Computed properties of ZrTiP2O (C2/m)

This crystal was derived from Hf2N2O (C2/m) by replacing Hf by Ti, then replacing 50% of the Ti by Zr in an ordered pattern, then replacing N by P.

How was it computed?
The geometry is from r2SCAN (our DFT code, 500 eV cutoff) under symmetry constraints. Values from PBEsol (our DFT code) and the machine-learned potential SevenNet-0 follow a separate relaxation.

Computing times, on virtual CPUs of a shared Intel Xeon server
Method | k-points | One run
r2SCAN (our DFT code) | 8×8×5 | 3.1 min on 1 CPU
PBEsol (our DFT code) | 8×8×5 | 1.9 min on 1 CPU
MVS (VASP) | 8×8×5 | not given
r2SCAN+D3(BJ) (our DFT code) | 8×8×5 | 1.9 min on 1 CPU
HISS+SOC (our DFT code) | 5×5×3 | 8.8 min on 6 CPUs
HSE06 (our DFT code) | 8×8×5 | 1.7 min on 8 CPUs
SevenNet-0 | n/a | under 1 s on 1 CPU
PBEsol+DMFT (w2dynamics) | 8×8×8 | not given
One run is the wall time to compute the 10-atom cell from scratch, at fixed geometry with those k-points, plus any analysis of its bands, orbitals and charges, which differs between methods. DMFT's k-points and times are for primitive cells, which can have fewer atoms, and one run covers its bands and all the iterations of its loop.

The cell's proportions changed by 24% as it relaxed. The formation energy's elemental references include orthorhombic P. The density of states is a broadened average over interpolated bands, and can be 20% or more from the value at the Fermi level itself.

Where are the atoms?
data_ZrTiP2O
_symmetry_space_group_name_H-M 'C2/m'
_symmetry_Int_Tables_number 12
_cell_length_a 11.058
_cell_length_b 5.107
_cell_length_c 7.048
_cell_angle_alpha 90
_cell_angle_beta 119.4
_cell_angle_gamma 90
loop_
_atom_site_label
_atom_site_fract_x
_atom_site_fract_y
_atom_site_fract_z
P1 0.1906 0 0.1135
P2 0.5334 0 0.2705
O1 0.1343 0 0.6344
Zr1 0.0334 0 0.2982
Ti1 0.6844 0 0.1061

What is known of its stability?
At 0 K, r2SCAN finds no imaginary vibration at the zone centre.

What does the calculation predict?
Property | Method and value
Formation energy (eV/atom) | r2SCAN gives −1.703, PBEsol gives −1.565, SevenNet-0 gives −1.608
Volume per atom (Å³) | r2SCAN gives 17.34, PBEsol gives 16.56, SevenNet-0 gives 16.90
Bulk modulus (GPa) | SevenNet-0 gives 79
Density of states at E_F (states/eV per atom) | r2SCAN gives 0.17, PBEsol gives 0.19

It has no band gap in r2SCAN, and the states at the Fermi level are mainly P p and Ti d. It has none in HSE06 either. Dynamical mean-field theory (PBEsol+DMFT in w2dynamics; U = 4.6 eV and J = 0.57 eV on Ti d; a static U of 8 eV on O p and 2 eV on P p) describes the paramagnet at 600 K. Such results depend on U and J, and some true Mott insulators stay metals. The paramagnet is a Fermi liquid. It has a mass enhancement of 1.1 and no large unscreened d moment.